Magnetic moments of CsLiVO3 (Cmcm)

The starting structure is that of CsNaTiO3 (Cmcm), with Ti replaced by V, and Na replaced by Li.

Method
VASP relaxed the atoms and the lattice in PBE+U, with PBE PAW potentials (Li_sv, O, V_pv, Cs_sv), a 520 eV cutoff, Gaussian smearing of 0.05 eV, U = 3.25 eV on V d and 5×5×4 k-points along the computed cell's own vectors. r2SCAN was run once at that geometry, with no U, from the same starting spins. The spins are collinear and spin–orbit coupling is left out, so no moment has an orbital part. An atom's moment is the part within a sphere round it, so the atoms' moments needn't add up to the cell's. In a test, such moments on V to Ni lay typically 0.2 to 0.4 μB from measured ordered moments. In a test, a search of spin orders like the one below ended with antiparallel spins for three in four known antiferromagnets, and with parallel ones for seven in eight ferromagnets.

Computing times, on virtual CPUs of a shared server
Method | k-points | Work | Runs | Total CPU time
PBE+U (VASP) | 5×5×4 | 1 cell of 12 atoms, relaxed | 11 | 3.4 h
r2SCAN (VASP) | 5×5×4 | 1 cell of 12 atoms, fixed geometry | 1 | 22 min
A total includes any relaxation, mostly from another method's geometry, and further runs for band edges, spin states, other properties or references, whose cells and meshes can differ.

The atoms moved far, or the cell changed much in shape, as it relaxed. So its bonds may not be those of the starting structure. The PBE+U formation energy is against the pure elements, each relaxed by the same method but with no U on V. It includes the fitted corrections of Wang et al. (2021) that the Materials Project uses: −0.687 eV for each O and −1.700 eV for each V. In a test on known compounds, such values lay typically 0.05 eV per atom from measured enthalpies, and over 0.18 in one case of ten. It doesn't show whether the crystal is stable against other compounds.

Structure
The crystal is orthorhombic, Cmcm (No. 63), with a = 5.520 Å, b = 13.848 Å, c = 5.463 Å. These and the sites are of the conventional cell, and the computed one has 12 atoms.

Element | Site | Position | Spin moment in PBE+U (μB) | Spin moment in r2SCAN (μB)
Li | 4c | 0, 0.4885, 1/4 | 0.00 | 0.00
O | 4c | 0, 0.1696, 1/4 | −0.06 | −0.07
O | 8e | 0.2315, 0, 0 | −0.01 | −0.01
V | 4c | 0, 0.0445, 1/4 | 1.05 | 1.03
Cs | 4c | 0, 0.2455, 3/4 | 0.00 | 0.00

Results
Net spin moment of the 12-atom cell: PBE+U gives 2.00 μB, r2SCAN gives 2.00 μB
Formation energy: PBE+U gives −2.362 eV/atom
Volume: PBE+U gives 17.40 Å³ per atom

In PBE+U the state given has parallel spins, and a gap at the computed k-points. Its spins started with sizes of 3 μB on V. The crystal was first relaxed from a start with parallel spins, and two other patterns of signs were then tried at that geometry. The first state is the one given. The nearest other had antiparallel spins that cancel, and lay within 1 meV per atom of V of it, above or below. So small a difference leaves the true order open. The relaxation kept the symmetry of the atoms and their starting spins. Any distortions of under 0.02 Å were then averaged out.